Relaxed structures: ZrO2

Biaxial strain was applied to ZrO2 in the (001) plane. Positive strain is tensile. The atoms and the rest of the lattice relaxed, so that the only stress is the imposed one.

ZrO2 (Pbca), relaxed in r2SCAN (VASP):
{"group": "Pbca", "cell": {"a": 5.101, "b": 10.098, "c": 5.273}, "sites": [["O", "8c", 0.0023, 0.5222, 0.2388], ["O", "8c", 0.1277, 0.2103, 0.8743], ["Zr", "8c", 0.2469, 0.6155, 0.5341]]}

ZrO2 (Pbca), relaxed in PBEsol (VASP):
{"group": "Pbca", "cell": {"a": 5.074, "b": 10.051, "c": 5.251}, "sites": [["O", "8c", 0.0024, 0.5226, 0.2388], ["O", "8c", 0.128, 0.2098, 0.8751], ["Zr", "8c", 0.2473, 0.6153, 0.5349]]}

ZrO2 (Pbca), -1.6% biaxial strain in the (001) plane, relaxed in r2SCAN (VASP):
{"group": "Pbca", "cell": {"a": 5.02, "b": 9.937, "c": 5.333}, "sites": [["O", "8c", 0.0026, 0.5242, 0.2377], ["O", "8c", 0.139, 0.2074, 0.8786], ["Zr", "8c", 0.2456, 0.6149, 0.5349]]}

ZrO2 (Pbca), -1.6% biaxial strain in the (001) plane, relaxed in PBEsol (VASP):
{"group": "Pbca", "cell": {"a": 4.993, "b": 9.891, "c": 5.314}, "sites": [["O", "8c", 0.0027, 0.5248, 0.2377], ["O", "8c", 0.1401, 0.2067, 0.8796], ["Zr", "8c", 0.2458, 0.6147, 0.5357]]}

ZrO2 (Pbca), -0.8% biaxial strain in the (001) plane, relaxed in r2SCAN (VASP):
{"group": "Pbca", "cell": {"a": 5.061, "b": 10.018, "c": 5.302}, "sites": [["O", "8c", 0.0024, 0.5232, 0.2382], ["O", "8c", 0.133, 0.2089, 0.8763], ["Zr", "8c", 0.2462, 0.6152, 0.5345]]}

ZrO2 (Pbca), -0.8% biaxial strain in the (001) plane, relaxed in PBEsol (VASP):
{"group": "Pbca", "cell": {"a": 5.034, "b": 9.971, "c": 5.282}, "sites": [["O", "8c", 0.0026, 0.5236, 0.2382], ["O", "8c", 0.1336, 0.2084, 0.8773], ["Zr", "8c", 0.2465, 0.615, 0.5353]]}

ZrO2 (Pbca), +0.8% biaxial strain in the (001) plane, relaxed in r2SCAN (VASP):
{"group": "Pbca", "cell": {"a": 5.142, "b": 10.179, "c": 5.243}, "sites": [["O", "8c", 0.0021, 0.5214, 0.2393], ["O", "8c", 0.1227, 0.2114, 0.8723], ["Zr", "8c", 0.2477, 0.6158, 0.5337]]}

ZrO2 (Pbca), +0.8% biaxial strain in the (001) plane, relaxed in PBEsol (VASP):
{"group": "Pbca", "cell": {"a": 5.115, "b": 10.132, "c": 5.221}, "sites": [["O", "8c", 0.0021, 0.5217, 0.2394], ["O", "8c", 0.1226, 0.2111, 0.8729], ["Zr", "8c", 0.2481, 0.6156, 0.5345]]}

ZrO2 (Pbca), +1.6% biaxial strain in the (001) plane, relaxed in r2SCAN (VASP):
{"group": "Pbca", "cell": {"a": 5.183, "b": 10.26, "c": 5.215}, "sites": [["O", "8c", 0.0018, 0.5206, 0.2399], ["O", "8c", 0.1185, 0.2124, 0.8705], ["Zr", "8c", 0.2486, 0.6161, 0.5335]]}

ZrO2 (Pbca), +1.6% biaxial strain in the (001) plane, relaxed in PBEsol (VASP):
{"group": "Pbca", "cell": {"a": 5.156, "b": 10.212, "c": 5.192}, "sites": [["O", "8c", 0.0019, 0.5209, 0.2399], ["O", "8c", 0.118, 0.2121, 0.871], ["Zr", "8c", 0.2491, 0.6159, 0.5342]]}

ZrO2 (Pbca), +1.6% biaxial strain in the (001) plane, other dimensions held, relaxed in r2SCAN (VASP):
{"group": "Pbca", "cell": {"a": 5.183, "b": 10.26, "c": 5.272}, "sites": [["O", "8c", 0.0016, 0.5204, 0.2395], ["O", "8c", 0.1185, 0.2128, 0.8696], ["Zr", "8c", 0.2489, 0.6161, 0.5342]]}

ZrO2 (Pbca), +1.6% biaxial strain in the (001) plane, other dimensions held, relaxed in PBEsol (VASP):
{"group": "Pbca", "cell": {"a": 5.156, "b": 10.212, "c": 5.251}, "sites": [["O", "8c", 0.0017, 0.5207, 0.2395], ["O", "8c", 0.1178, 0.2125, 0.87], ["Zr", "8c", 0.2493, 0.6159, 0.535]]}
